Orthorhombic BaLuAgS2Te from first principles

This crystal was derived from BaLaCuS2Te (Cmcm) by replacing La by Lu, then replacing Cu by Ag.

Structure relaxed by r2SCAN in the program VASP. Also run on that structure: the hybrid HSE06 (VASP). Relaxed separately: PBEsol (VASP) and the machine-learned potential PET-MAD-S 1.6+D3(BJ).

Computing times, on virtual CPUs of a shared AMD EPYC server
Method | k-points | One run
r2SCAN (VASP) | 7×7×3 | 30 min on 16 CPUs
PBEsol (VASP) | 7×7×3 | 3.3 min on 16 CPUs
HSE06 (VASP) | 4×4×2 | 55 min on 16 CPUs
PET-MAD-S 1.6+D3(BJ) | n/a | under 1 s on 1 CPU
One run is the wall time to compute the 12-atom cell from scratch, at fixed geometry with those k-points, plus any analysis of its bands, orbitals and charges, which differs between methods.

A machine-learned potential finds that this structure, once disturbed, distorts and gains at least 20 meV per atom. Spin-orbit coupling is left out of the properties listed below, though the crystal holds Te. The formation energy's elemental references include the S8 molecule.

{"space_group": "Cmcm (No. 63)", "abc_angstrom": [4.134, 14.748, 10.998], "angles": [90, 90, 90], "sites": [["S", "8f", 0, 0.384, 0.0615], ["Ag", "4c", 0, 0.4796, 0.25], ["Te", "4c", 0, 0.1008, 0.25], ["Ba", "4c", 0, 0.2146, 0.75], ["Lu", "4a", 0, 0, 0]]}

Method | Band gap (eV) | Formation energy (eV/atom) | Volume per atom (Å³) | Harmonic-mean electron mass (m_e)
r2SCAN | 1.12 | −1.645 | 27.94 | 0.702
HSE06 | 1.55 | n/a | n/a | n/a
PBEsol | 0.62 | −1.439 | 26.74 | 0.668
PET-MAD-S 1.6+D3(BJ) | n/a | −1.711 | 27.03 | n/a

In r2SCAN the gap is nearly direct; the conduction edge is mainly Lu d and Ba d.

At 0 K, PET-MAD-S 1.6+D3(BJ) finds it unstable against strain.